Relaxed structures: Fe13Ge3

The amount of Pd in Fe13Ge3 was varied, by putting it in place of one Fe atom (site 4 of 4) in cells of 32 and 16 atoms. In each cell the atoms and the lattice relaxed.

Fe13Ge3 (Pm-3m), spin-polarized, relaxed in HSE06:
{"group": "Pm-3m", "cell": {"a": 5.877}, "sites": [["Fe", "1a", 0, 0, 0], ["Fe", "1b", 0.5, 0.5, 0.5], ["Fe", "3c", 0, 0.5, 0.5], ["Fe", "8g", 0.255, 0.255, 0.255], ["Ge", "3d", 0, 0, 0.5]]}

Pd substituting for Fe (site 4 of 4) in Fe13Ge3 (Pm-3m), 3.85% Pd, spin-polarized, relaxed in r2SCAN:
{"group": "R3m", "cell": {"a": 8.176, "c": 20.094}, "sites": [["Fe", "3a", 0, 0, 0.0042], ["Fe", "3a", 0, 0, 0.126], ["Fe", "3a", 0, 0, 0.2507], ["Fe", "3a", 0, 0, 0.3729], ["Fe", "3a", 0, 0, 0.5], ["Fe", "3a", 0, 0, 0.6272], ["Fe", "3a", 0, 0, 0.7467], ["Fe", "9b", 0.0007, 0.5004, 0.0001], ["Fe", "9b", 0.0044, 0.5022, 0.3758], ["Fe", "9b", 0.006, 0.503, 0.8757], ["Fe", "9b", 0.1692, 0.3385, 0.4576], ["Fe", "9b", 0.1699, 0.3398, 0.9573], ["Fe", "9b", 0.1712, 0.3425, 0.8315], ["Ge", "9b", 0.0063, 0.5032, 0.2514], ["Ge", "9b", 0.167, 0.334, 0.0828], ["Pd", "3a", 0, 0, 0.8757]]}

Pd substituting for Fe (site 4 of 4) in Fe13Ge3 (Pm-3m), 3.85% Pd, spin-polarized, relaxed in PBEsol:
{"group": "R3m", "cell": {"a": 8.0, "c": 19.612}, "sites": [["Fe", "3a", 0, 0, 0.0058], ["Fe", "3a", 0, 0, 0.1265], ["Fe", "3a", 0, 0, 0.2512], ["Fe", "3a", 0, 0, 0.3739], ["Fe", "3a", 0, 0, 0.5001], ["Fe", "3a", 0, 0, 0.6269], ["Fe", "3a", 0, 0, 0.7472], ["Fe", "9b", 0.0012, 0.5006, 0], ["Fe", "9b", 0.0027, 0.5014, 0.3747], ["Fe", "9b", 0.0033, 0.5016, 0.8752], ["Fe", "9b", 0.168, 0.3359, 0.9576], ["Fe", "9b", 0.168, 0.336, 0.4577], ["Fe", "9b", 0.1716, 0.3432, 0.8319], ["Ge", "9b", 0.0099, 0.505, 0.2506], ["Ge", "9b", 0.1675, 0.335, 0.0831], ["Pd", "3a", 0, 0, 0.8764]]}

Pd substituting for Fe (site 4 of 4) in Fe13Ge3 (Pm-3m), 7.69% Pd, spin-polarized, relaxed in r2SCAN:
{"group": "R3m", "cell": {"a": 8.19, "c": 10.141}, "sites": [["Fe", "3a", 0, 0, 0.5044], ["Fe", "3a", 0, 0, 0.7474], ["Fe", "3a", 0, 0, 0.9909], ["Fe", "9b", 0.0044, 0.5022, 0.2488], ["Fe", "9b", 0.1695, 0.339, 0.0856], ["Fe", "9b", 0.1709, 0.3418, 0.3372], ["Ge", "9b", 0.0052, 0.5026, 0.4981], ["Pd", "3a", 0, 0, 0.2481]]}

Pd substituting for Fe (site 4 of 4) in Fe13Ge3 (Pm-3m), 7.69% Pd, spin-polarized, relaxed in PBEsol:
{"group": "R3m", "cell": {"a": 8.038, "c": 9.866}, "sites": [["Fe", "3a", 0, 0, 0.5031], ["Fe", "3a", 0, 0, 0.7457], ["Fe", "3a", 0, 0, 0.9881], ["Fe", "9b", 0.0032, 0.5016, 0.251], ["Fe", "9b", 0.168, 0.336, 0.0852], ["Fe", "9b", 0.1711, 0.3422, 0.3366], ["Ge", "9b", 0.0079, 0.504, 0.4992], ["Pd", "3a", 0, 0, 0.247]]}

Pd substituting for Fe (site 4 of 4) in Fe13Ge3 (Pm-3m), 7.69% Pd, spin-polarized, relaxed in HSE06:
{"group": "R3m", "cell": {"a": 8.286, "c": 10.445}, "sites": [["Fe", "3a", 0, 0, 0.5122], ["Fe", "3a", 0, 0, 0.7516], ["Fe", "3a", 0, 0, 0.9943], ["Fe", "9b", 0.007, 0.5035, 0.2487], ["Fe", "9b", 0.1697, 0.3394, 0.339], ["Fe", "9b", 0.1707, 0.3414, 0.0822], ["Ge", "9b", 0.0001, 0.5001, 0.494], ["Pd", "3a", 0, 0, 0.2504]]}
